Relaxed structures: GaAlP2

In GaAlP2, every P atom was replaced by As or Sb. Each began in the structure of GaAlP2, and the atoms and the lattice relaxed within its symmetry.

GaAlP2 (C2/m), relaxed in vdW-DF-C09 (SIESTA):
{"group": "C2/m", "cell": {"a": 13.187, "b": 3.878, "c": 6.716, "beta": 99.78}, "sites": [["Al", "4i", 0.1499, 0, 0.7172], ["Ga", "4i", 0.1557, 0.5, 0.2172], ["P", "4i", 0.0861, 0, 0.0304], ["P", "4i", 0.0864, 0.5, 0.5265]]}

GaAlAs2 (C2/m), relaxed in vdW-DF-C09 (SIESTA):
{"group": "C2/m", "cell": {"a": 13.725, "b": 4.054, "c": 7.021, "beta": 99.84}, "sites": [["Al", "4i", 0.1526, 0, 0.7183], ["As", "4i", 0.0922, 0, 0.033], ["As", "4i", 0.0925, 0.5, 0.5282], ["Ga", "4i", 0.16, 0.5, 0.2187]]}

GaAlSb2 (C2/m), relaxed in r2SCAN (our DFT code):
{"group": "C2/m", "cell": {"a": 14.553, "b": 4.365, "c": 7.558, "beta": 99.99}, "sites": [["Al", "4i", 0.1598, 0, 0.7205], ["Ga", "4i", 0.1651, 0.5, 0.2205], ["Sb", "4i", 0.0988, 0, 0.0359], ["Sb", "4i", 0.099, 0.5, 0.5295]]}

GaAlSb2 (C2/m), relaxed in PBEsol (our DFT code):
{"group": "C2/m", "cell": {"a": 14.502, "b": 4.349, "c": 7.529, "beta": 100.0}, "sites": [["Al", "4i", 0.1598, 0, 0.7205], ["Ga", "4i", 0.1649, 0.5, 0.2204], ["Sb", "4i", 0.0989, 0, 0.0362], ["Sb", "4i", 0.0991, 0.5, 0.5292]]}

GaAlSb2 (C2/m), relaxed in vdW-DF-C09 (SIESTA):
{"group": "C2/m", "cell": {"a": 14.625, "b": 4.384, "c": 7.592, "beta": 99.98}, "sites": [["Al", "4i", 0.159, 0, 0.7205], ["Ga", "4i", 0.1656, 0.5, 0.2205], ["Sb", "4i", 0.099, 0, 0.0364], ["Sb", "4i", 0.0992, 0.5, 0.5292]]}

GaAlAs2 (C2/m), held on the lattice of GaAlP2, relaxed in vdW-DF-C09 (SIESTA):
{"group": "C2/m", "cell": {"a": 13.187, "b": 3.878, "c": 6.716, "beta": 99.78}, "sites": [["Al", "4i", 0.1539, 0, 0.7167], ["As", "4i", 0.0924, 0, 0.0312], ["As", "4i", 0.0927, 0.5, 0.5262], ["Ga", "4i", 0.1604, 0.5, 0.2169]]}
